Relaxed structures: NiCu2

In NiCu2, every Cu atom was replaced by Al, Rh or Ag. Each began in the structure of NiCu2, and the atoms and the lattice relaxed within its symmetry.

NiAg2 (Immm), relaxed in PBE (CP2K):
{"group": "Immm", "cell": {"a": 2.835, "b": 3.808, "c": 8.666}, "sites": [["Ag", "4i", 0, 0, 0.16], ["Ni", "2c", 0, 0, 0.5]]}
